Hf3SiN4 (Pm-3m)

This crystal was derived from Hf3TiN4 (Pm-3m; itself made from HfN by substitution) by replacing Ti by Si.

Method
The DFT code relaxed the cell in PBEsol, with the DFT code's soft PAW datasets, plane waves to 420 eV, Gaussian smearing of 0.1 eV. A copy was also relaxed with the machine-learned potential PET-OMat-S.

Computing times, on virtual CPUs of a shared Intel Xeon (Granite Rapids) server
Method | k-points | One run
PBEsol | 9×9×9 | 32 s on 1 CPU
HSE06 | 5×5×5 | 83 s on 2 CPUs
PET-OMat-S | n/a | under 1 s on 1 CPU
One run is the wall time to compute the 8-atom cell from scratch, at fixed geometry with those k-points, plus any analysis of its bands, orbitals and charges, which differs between methods.

A machine-learned potential finds that this structure, once disturbed, distorts and gains at least 184 meV per atom. The density of states is a broadened average over interpolated bands, and can be 20% or more from the value at the Fermi level itself.

Structure
{"space_group": "Pm-3m (No. 221)", "abc_angstrom": [4.487, 4.487, 4.487], "angles": [90, 90, 90], "sites": [["N", "3c", 0, 0.5, 0.5], ["N", "1a", 0, 0, 0], ["Si", "1b", 0.5, 0.5, 0.5], ["Hf", "3d", 0, 0, 0.5]]}

Properties
Property | PBEsol | PET-OMat-S
Formation energy (eV/atom) | −1.287 | −1.208
Volume per atom (Å³) | 11.29 | 11.53
Bulk modulus (GPa) | 243 | 220
Density of states at E_F (states/eV per atom) | 0.28 | n/a
Shear modulus (GPa) | 120 | 93
Debye temperature from elasticity (K) | 480 | 425
Highest phonon at Γ (cm⁻¹) | 524 | 510

It has no band gap in PBEsol, and the states at the Fermi level are mainly Hf d and N p.

Stability
At 0 K, PBEsol finds it unstable, with imaginary vibration at the zone centre (down to 393i cm⁻¹).